Crystal record: TiMo2Se2Te4 (P3m1)

The starting structure is a calculated one from the Alexandria database (agm004562443).

Our DFT code relaxed the cell in r2SCAN+rVV10, with our DFT code's soft PAW datasets, plane waves to 500 eV, Gaussian smearing of 0.1 eV. A copy was also relaxed with rVV10 (our DFT code).

Computing times, on virtual CPUs of a shared AMD EPYC server
Method | k-points | One run
r2SCAN+rVV10 (our DFT code) | 10×10×2 | 2.1 min on 1 CPU
r2SCAN+rVV10 (VASP) | 10×10×2 | not given
rVV10 (our DFT code) | 10×10×2 | 77 s on 1 CPU
SCAN (VASP) | 10×10×2 | not given
MS1 (VASP) | 10×10×2 | not given
HSE06 (VASP) | 10×10×2 | not given
One run is the wall time to compute the 9-atom cell from scratch, at fixed geometry with those k-points, plus any analysis of its bands, orbitals and charges, which differs between methods. HSE06 (VASP) takes its exact exchange from every second k-point along each axis.

The crystal is trigonal (P3m1). Its primitive cell in POSCAR format:
TiMo2Se2Te4
1.0
3.5228 0 0
-1.7614 3.0508 0
0 0 21.1221
Ti Se Mo Te
1 2 2 4
Direct
0 0 0.0007
0.3333 0.6667 0.0758
0.3333 0.6667 0.9251
0 0 0.3481
0.3333 0.6667 0.6822
0 0 0.5971
0 0 0.7677
0.3333 0.6667 0.2627
0.3333 0.6667 0.4332

Ti has 6 Se at 2.58 to 2.59 Å.

Property | r2SCAN+rVV10 | rVV10
Formation energy (eV/atom) | −0.587 | −0.430
Volume per atom (Å³) | 25.22 | 25.83
Highest TO phonon at Γ (cm⁻¹) | n/a | 280

It has no band gap in r2SCAN+rVV10.

At 0 K, rVV10 finds a vibration that is very soft or unstable.